Crystal record: ScTiIr (P-62m)

The starting structure is a calculated one from the Alexandria database (agm005677142).

r2SCAN: meta-GGA DFT (our DFT code), gave the structure
HSE06: hybrid DFT (our DFT code), at the r2SCAN geometry
PBEsol: plane-wave DFT (our DFT code), relaxed for itself
r2SCAN+SOC: meta-GGA DFT (our DFT code), relaxed for itself

Computing times, on virtual CPUs of a shared AMD EPYC server
Method | k-points | One run
r2SCAN (our DFT code) | 6×6×7 | 62 s on 1 CPU
r2SCAN (VASP) | 6×6×7 | not given
PBEsol (our DFT code) | 6×6×7 | 42 s on 1 CPU
r2SCAN+SOC (our DFT code) | 6×6×7 | 95 s on 1 CPU
HSE06 (our DFT code) | 6×6×7 | 70 s on 8 CPUs
PBEsol+DMFT (w2dynamics) | 8×6×6 | not given
One run is the wall time to compute the 9-atom cell from scratch, at fixed geometry with those k-points, plus any analysis of its bands, orbitals and charges, which differs between methods. DMFT's k-points and times are for primitive cells, which can have fewer atoms, and one run covers its bands and all the iterations of its loop.

HSE06 tends to make a metal's bands too wide and its moments too large, so a GGA is often nearer to measurement. The density of states is a broadened average over interpolated bands, and can be 20% or more from the value at the Fermi level itself.

Formation energy (eV/atom): r2SCAN gives −0.822, PBEsol gives −0.711, r2SCAN+SOC gives −0.829
Volume per atom (Å³): r2SCAN gives 18.08, PBEsol gives 17.63, r2SCAN+SOC gives 18.05
Bulk modulus (GPa): PBEsol gives 144
Density of states at E_F (states/eV per atom): r2SCAN gives 1.12, HSE06 gives 0.82, PBEsol gives 1.21, r2SCAN+SOC gives 1.02
Shear modulus (GPa): PBEsol gives 32
Debye temperature from elasticity (K): PBEsol gives 246
Highest phonon at Γ (cm⁻¹): PBEsol gives 312

It has no band gap in r2SCAN, and the states at the Fermi level are mainly Ti d and Sc d. It has none in HSE06 either. Dynamical mean-field theory (PBEsol+DMFT in w2dynamics; U = 3.7 eV and J = 0.57 eV on Ti d) describes the paramagnet at 600 K. Such results depend on U and J. The paramagnet is a Fermi liquid. It has a mass enhancement of 1.1 and no large unscreened d moment.

At 0 K, PBEsol finds no imaginary vibration at the zone centre.

data_ScTiIr
_symmetry_space_group_name_H-M 'P-62m'
_symmetry_Int_Tables_number 189
_cell_length_a 6.552
_cell_length_b 6.552
_cell_length_c 4.378
_cell_angle_alpha 90
_cell_angle_beta 90
_cell_angle_gamma 120
loop_
_atom_site_label
_atom_site_fract_x
_atom_site_fract_y
_atom_site_fract_z
Sc1 0 0.5766 0
Ti1 0 0.2518 0.5
Ir1 0 0 0
Ir2 0.3333 0.6667 0.5